Relaxed structures: VSn2S2Se4

Biaxial strain was applied to VSn2S2Se4 in the (001) plane. Positive strain is tensile. Indices refer to the conventional cell of the ordered crystal (Cm). The atoms and the rest of the lattice relaxed, so that the only stress is the imposed one.

VSn2S2Se4 (Cm), +0.75% biaxial strain in the (001) plane, spin-polarized, relaxed in PBE+D3(BJ) (VASP):
{"group": "Cm", "cell": {"a": 19.725, "b": 3.668, "c": 5.62, "beta": 90.42}, "sites": [["S", "2a", 0.0486, 0.5, 0.7615], ["S", "2a", 0.1009, 0, 0.2506], ["Se", "2a", 0.2186, 0, 0.7197], ["Se", "2a", 0.2773, 0.5, 0.2869], ["Se", "2a", 0.4009, 0.5, 0.7273], ["Se", "2a", 0.4525, 0, 0.2561], ["Sn", "2a", 0.1617, 0.5, 0.0105], ["Sn", "2a", 0.3349, 0, 0.9985], ["V", "2a", 0.0046, 0, 0.9889]]}

VSn2S2Se4 (Cm), +1.5% biaxial strain in the (001) plane, spin-polarized, relaxed in PBE+D3(BJ) (VASP):
{"group": "Cm", "cell": {"a": 19.871, "b": 3.696, "c": 5.567, "beta": 90.48}, "sites": [["S", "2a", 0.0478, 0.5, 0.7647], ["S", "2a", 0.1015, 0, 0.25], ["Se", "2a", 0.2188, 0, 0.7147], ["Se", "2a", 0.2772, 0.5, 0.2841], ["Se", "2a", 0.4016, 0.5, 0.7282], ["Se", "2a", 0.452, 0, 0.2603], ["Sn", "2a", 0.1614, 0.5, 0.0044], ["Sn", "2a", 0.3349, 0, 0.9954], ["V", "2a", 0.0049, 0, 0.9983]]}

VSn2S2Se4 (Cm), +2.25% biaxial strain in the (001) plane, spin-polarized, relaxed in PBE+D3(BJ) (VASP):
{"group": "Cm", "cell": {"a": 20.018, "b": 3.723, "c": 5.515, "beta": 90.41}, "sites": [["S", "2a", 0.3984, 0.5, 0.7503], ["S", "2a", 0.4527, 0, 0.2333], ["Se", "2a", 0.0484, 0.5, 0.7375], ["Se", "2a", 0.0979, 0, 0.2712], ["Se", "2a", 0.223, 0, 0.7173], ["Se", "2a", 0.2811, 0.5, 0.2886], ["Sn", "2a", 0.165, 0.5, 0.0062], ["Sn", "2a", 0.3388, 0, 0.9994], ["V", "2a", 0.4948, 0.5, 0.9962]]}

VSn2S2Se4 (Cm), +2.25% biaxial strain in the (001) plane, other dimensions held, spin-polarized, relaxed in PBE+D3(BJ) (VASP):
{"group": "Cm", "cell": {"a": 20.019, "b": 3.723, "c": 5.671, "beta": 90.46}, "sites": [["S", "2a", 0.3969, 0.5, 0.7577], ["S", "2a", 0.4539, 0, 0.2201], ["Se", "2a", 0.0497, 0.5, 0.7377], ["Se", "2a", 0.0974, 0, 0.2628], ["Se", "2a", 0.2231, 0, 0.7307], ["Se", "2a", 0.281, 0.5, 0.2903], ["Sn", "2a", 0.1654, 0.5, 0.0128], ["Sn", "2a", 0.3384, 0, 0.0099], ["V", "2a", 0.4942, 0.5, 0.9781]]}
